Crystal record: MgCdZnSe3 (P3m1)

MgCdZnSe3 was derived from MgCdZnTe3 (P3m1; itself made from CdTe by substitution) by replacing Te by Se.

PBE: plane-wave DFT (VASP), gave the structure
HSE06@PBE: hybrid DFT (GPAW), at the PBE geometry
PET-OMAD-S+D3(BJ): machine-learned potential, relaxed for itself
r2SCAN+D3(BJ): meta-GGA DFT (GPAW), at the PBE geometry

Computing times, on virtual CPUs of a shared server
Method | k-points | One run
PBE (VASP) | 7×7×1 | not given
r2SCAN+D3(BJ) (GPAW) | 7×7×1 | 4.2 min on 4 CPUs
HSE06@PBE (GPAW) | 4×4×1 | 87 s on 4 CPUs
PET-OMAD-S+D3(BJ) | n/a | under 1 s on 1 CPU
One run is the wall time to compute the 12-atom cell from scratch, at fixed geometry with those k-points, plus any analysis of its bands, orbitals and charges, which differs between methods.

The crystal is trigonal (P3m1). Its primitive cell in extended XYZ format, in Å:
12
Lattice="4.2226 0 0 -2.1113 3.6568 0 0 0 20.7701" pbc="T T T"
Mg 0 0 0.1
Mg 2.111 1.219 6.797
Zn 0 2.438 3.465
Zn 0 2.438 13.839
Cd 0 0 10.421
Cd 2.111 1.219 17.341
Se 0 0 2.699
Se 0 2.438 5.947
Se 2.111 1.219 9.387
Se 0 0 13.097
Se 0 2.438 16.32
Se 2.111 1.219 20.015

Mg has 4 Se at 2.58 to 2.60 Å; Zn has 4 Se at 2.48 to 2.56 Å; Cd has 4 Se at 2.64 to 2.68 Å.

At 0 K, PBE finds no imaginary vibration at the zone centre.

Band gap (eV): PBE gives 0.96, HSE06@PBE gives 1.79, r2SCAN+D3(BJ) gives 1.46
Formation energy (eV/atom): PBE gives −0.842, PET-OMAD-S+D3(BJ) gives −0.733
Volume per atom (Å³): PBE gives 26.73, PET-OMAD-S+D3(BJ) gives 24.68
Bulk modulus (GPa): PBE gives 48, PET-OMAD-S+D3(BJ) gives 56
Harmonic-mean electron mass (m_e): PBE gives 0.106
Harmonic-mean hole mass (m_e): PBE gives 0.32

In PBE the gap is direct; the valence edge is mainly Se p; the conduction edge is mainly Se s and Zn s.